Relaxed structures: Ni2CuSn

Films of Ni2CuSn with (100) faces were cut to different thicknesses. Each has the bulk's composition, and bare surfaces. Indices refer to the conventional cell of the ordered crystal (Ama2). On the hexagonal axes of the simpler crystal in which Ni and Cu aren't told apart, (100) is of the type {0001}. The in-plane lattice was held at the bulk's, and all atoms relaxed.

Ni2CuSn (Ama2), relaxed in PBE (SIESTA):
{"group": "Ama2", "cell": {"a": 4.299, "b": 9.432, "c": 5.366}, "sites": [["Cu", "4b", 0.25, 0.0737, 0.2302], ["Ni", "4b", 0.25, 0.0781, 0.7584], ["Ni", "4b", 0.25, 0.3367, 0.5035], ["Sn", "4b", 0.25, 0.3305, 0.0078]]}

The (100) surface of Ni2CuSn (Ama2), 4.2 Å film, relaxed in PBE (SIESTA):
8
Lattice="5.4253 0.0035 0 -2.6573 4.6625 0 0 0 15.1197" pbc="T T F"
Sn 0.057 3.108 6.19
Cu 2.79 3.147 6.514
Ni 4.097 0.805 6.624
Ni 1.428 0.8 6.682
Ni 1.352 3.845 8.438
Ni -0.013 1.551 8.496
Cu -1.361 3.87 8.606
Sn 2.722 1.538 8.93

The (100) surface of Ni2CuSn (Ama2), 6.4 Å film, relaxed in PBE (SIESTA):
12
Lattice="5.4253 0.0035 0 -2.6573 4.6625 0 0 0 17.2395" pbc="T T F"
Sn 0.067 3.125 6.252
Cu 2.781 3.176 6.45
Ni 1.343 0.765 6.577
Ni 4.16 0.761 6.584
Sn 2.729 1.519 8.62
Ni 0 1.559 8.62
Cu -1.422 3.913 8.62
Ni 1.398 3.857 8.62
Ni 1.343 0.765 10.662
Ni 4.16 0.761 10.655
Cu 2.781 3.176 10.789
Sn 0.067 3.125 10.987

The (100) surface of Ni2CuSn (Ama2), 8.5 Å film, relaxed in PBE (SIESTA):
16
Lattice="5.4253 0.0035 0 -2.6573 4.6625 0 0 0 19.3592" pbc="T T F"
Sn 0.07 3.117 6.224
Cu 2.784 3.17 6.437
Ni 1.389 0.79 6.565
Ni 4.135 0.785 6.568
Ni -0.001 1.5 8.583
Cu -1.443 3.928 8.573
Ni 1.426 3.87 8.55
Sn 2.727 1.512 8.669
Sn 0.077 3.09 10.69
Ni 1.369 0.75 10.809
Ni 4.135 0.769 10.776
Cu 2.782 3.247 10.787
Ni -0.015 1.508 12.792
Ni 1.38 3.874 12.794
Cu -1.378 3.887 12.923
Sn 2.708 1.532 13.135
